Relaxed structures: Fe4N

The crystal structure of Fe4N was changed from P-43m to Pm-3m or R-3m. The composition was held, and the atoms and the lattice relaxed within each structure's symmetry.

Fe4N (P-43m), spin-polarized, unstable to distortion according to a learned potential, relaxed in PBEsol:
{"group": "P-43m", "cell": {"a": 3.739}, "sites": [["Fe", "4e", 0.2707, 0.2707, 0.2707], ["N", "1a", 0, 0, 0]]}

Fe4N (Pm-3m), spin-polarized, relaxed in PBEsol:
{"group": "Pm-3m", "cell": {"a": 3.689}, "sites": [["Fe", "1a", 0, 0, 0], ["Fe", "3c", 0, 0.5, 0.5], ["N", "1b", 0.5, 0.5, 0.5]]}

Fe4N (R-3m), spin-polarized, relaxed in PBEsol:
{"group": "R-3m", "cell": {"a": 2.615, "c": 24.629}, "sites": [["Fe", "6c", 0, 0, 0.127], ["Fe", "6c", 0, 0, 0.3801], ["N", "3a", 0, 0, 0]]}
